Relaxed structures: Ca2IrInN

In Ca2IrInN, one N atom in 6 was replaced by C or O. All runs used one cell of 30 atoms, in which the atoms and the lattice relaxed.

Ca2IrInN (P4/mmm), relaxed in PBEsol:
{"group": "P4/mmm", "cell": {"a": 5.048, "c": 3.793}, "sites": [["Ca", "2e", 0, 0.5, 0.5], ["In", "1c", 0.5, 0.5, 0], ["Ir", "1a", 0, 0, 0], ["N", "1b", 0, 0, 0.5]]}

Ca2IrInN (P4/mmm), relaxed in HSE06:
{"group": "P4/mmm", "cell": {"a": 5.154, "c": 3.772}, "sites": [["Ca", "2e", 0, 0.5, 0.5], ["In", "1c", 0.5, 0.5, 0], ["Ir", "1a", 0, 0, 0], ["N", "1b", 0, 0, 0.5]]}

C substituting for N in Ca2IrInN (P4/mmm), 1 in 6, relaxed in r2SCAN:
{"group": "I4/mmm", "cell": {"a": 7.24, "c": 22.874}, "sites": [["C", "2a", 0, 0, 0], ["Ca", "8h", 0.2468, 0.2468, 0.5], ["Ca", "16m", 0.2489, 0.2489, 0.1668], ["In", "4d", 0, 0.5, 0.25], ["In", "8g", 0, 0.5, 0.0832], ["Ir", "4e", 0, 0, 0.0821], ["Ir", "4e", 0, 0, 0.2512], ["Ir", "4e", 0, 0, 0.4164], ["N", "2b", 0, 0, 0.5], ["N", "4e", 0, 0, 0.1679], ["N", "4e", 0, 0, 0.334]]}

C substituting for N in Ca2IrInN (P4/mmm), 1 in 6, relaxed in PBEsol:
{"group": "I4/mmm", "cell": {"a": 7.142, "c": 22.828}, "sites": [["C", "2a", 0, 0, 0], ["Ca", "8h", 0.2471, 0.2471, 0.5], ["Ca", "16m", 0.2489, 0.2489, 0.1668], ["In", "4d", 0, 0.5, 0.25], ["In", "8g", 0, 0.5, 0.0832], ["Ir", "4e", 0, 0, 0.0824], ["Ir", "4e", 0, 0, 0.2512], ["Ir", "4e", 0, 0, 0.4165], ["N", "2b", 0, 0, 0.5], ["N", "4e", 0, 0, 0.1679], ["N", "4e", 0, 0, 0.334]]}

C substituting for N in Ca2IrInN (P4/mmm), 1 in 6, relaxed in HSE06:
{"group": "I4/mmm", "cell": {"a": 7.28, "c": 22.74}, "sites": [["C", "2a", 0, 0, 0], ["Ca", "8h", 0.2472, 0.2472, 0.5], ["Ca", "16m", 0.2489, 0.2489, 0.1667], ["In", "4d", 0, 0.5, 0.25], ["In", "8g", 0, 0.5, 0.0831], ["Ir", "4e", 0, 0, 0.0823], ["Ir", "4e", 0, 0, 0.2514], ["Ir", "4e", 0, 0, 0.4165], ["N", "2b", 0, 0, 0.5], ["N", "4e", 0, 0, 0.1682], ["N", "4e", 0, 0, 0.3342]]}

O substituting for N in Ca2IrInN (P4/mmm), 1 in 6, relaxed in r2SCAN:
{"group": "I4/mmm", "cell": {"a": 7.197, "c": 23.013}, "sites": [["Ca", "8h", 0.2412, 0.2412, 0], ["Ca", "16m", 0.2476, 0.2476, 0.3334], ["In", "4d", 0, 0.5, 0.25], ["In", "8g", 0, 0.5, 0.0831], ["Ir", "4e", 0, 0, 0.0902], ["Ir", "4e", 0, 0, 0.2515], ["Ir", "4e", 0, 0, 0.4181], ["N", "2b", 0, 0, 0.5], ["N", "4e", 0, 0, 0.1706], ["N", "4e", 0, 0, 0.3343], ["O", "2a", 0, 0, 0]]}

O substituting for N in Ca2IrInN (P4/mmm), 1 in 6, relaxed in PBEsol:
{"group": "I4/mmm", "cell": {"a": 7.104, "c": 22.933}, "sites": [["Ca", "8h", 0.2425, 0.2425, 0], ["Ca", "16m", 0.2479, 0.2479, 0.3333], ["In", "4d", 0, 0.5, 0.25], ["In", "8g", 0, 0.5, 0.0832], ["Ir", "4e", 0, 0, 0.0893], ["Ir", "4e", 0, 0, 0.2512], ["Ir", "4e", 0, 0, 0.4178], ["N", "2b", 0, 0, 0.5], ["N", "4e", 0, 0, 0.17], ["N", "4e", 0, 0, 0.3341], ["O", "2a", 0, 0, 0]]}

O substituting for N in Ca2IrInN (P4/mmm), 1 in 6, relaxed in HSE06:
{"group": "I4/mmm", "cell": {"a": 7.232, "c": 22.91}, "sites": [["Ca", "8h", 0.239, 0.239, 0], ["Ca", "16m", 0.2474, 0.2474, 0.3336], ["In", "4d", 0, 0.5, 0.25], ["In", "8g", 0, 0.5, 0.083], ["Ir", "4e", 0, 0, 0.091], ["Ir", "4e", 0, 0, 0.2518], ["Ir", "4e", 0, 0, 0.4184], ["N", "2b", 0, 0, 0.5], ["N", "4e", 0, 0, 0.1716], ["N", "4e", 0, 0, 0.3344], ["O", "2a", 0, 0, 0]]}
